Crystal record: In3Ga5Se8 (Cm)

The starting structure is that of GaSe (R3m), with 3/8 of the Ga replaced by In in one ordered arrangement.

How was it computed?
Structure relaxed by PBE+D3(BJ) in the program GPAW. Also run on that structure: the hybrid PBE0@PBE (GPAW). Relaxed separately: the machine-learned potential PET-OMAD-S+D3(BJ).

Computing times, on virtual CPUs of a shared server
Method | k-points | One run
PBE+D3(BJ) (GPAW) | 6×6×6 | 12 min on 8 CPUs
PBE0@PBE (GPAW) | 4×4×4 | 37 min on 8 CPUs
PET-OMAD-S+D3(BJ) | n/a | under 1 s on 1 CPU
One run is the wall time to compute the 16-atom cell from scratch, at fixed geometry with those k-points, plus any analysis of its bands, orbitals and charges, which differs between methods.

What does the calculation predict?
Band gap (eV): PBE+D3(BJ) gives 0.53, PBE0@PBE gives 1.76
Formation energy (eV/atom): PBE+D3(BJ) gives −0.520, PET-OMAD-S+D3(BJ) gives −0.466
Volume per atom (Å³): PBE+D3(BJ) gives 26.32, PET-OMAD-S+D3(BJ) gives 24.61
Bulk modulus (GPa): PET-OMAD-S+D3(BJ) gives 37

In PBE+D3(BJ) the gap is direct; the valence edge is mainly Se p; the conduction edge is mainly Ga s and Se s.

What is known of its stability?
At 0 K, PET-OMAD-S+D3(BJ) finds no imaginary vibration in a supercell of 64 atoms.

Where are the atoms?
The crystal is monoclinic (Cm). Its primitive cell in extended XYZ format, in Å:
16
Lattice="0 -3.8684 0 -9.8344 1.9342 0.4563 -2.7001 1.9342 -10.943" pbc="T T T"
Ga -1.153 0 -0.732
Ga -7.015 0 -1.702
Ga -3.441 0 -7.388
Ga -5.534 0 -8.748
Ga -9.139 0 -2.999
Se -5.917 1.934 -10.305
Se -11.716 0 -7.232
Se -9.614 1.934 -4.522
Se -5.441 -1.934 -1.935
Se -7.825 0 -7.742
Se -3.366 0 -4.904
Se -1.519 -1.934 -2.266
Se -9.73 1.934 -10.171
In -7.415 1.934 -6.006
In -11.483 0 -9.869
In -5.102 -1.934 -4.549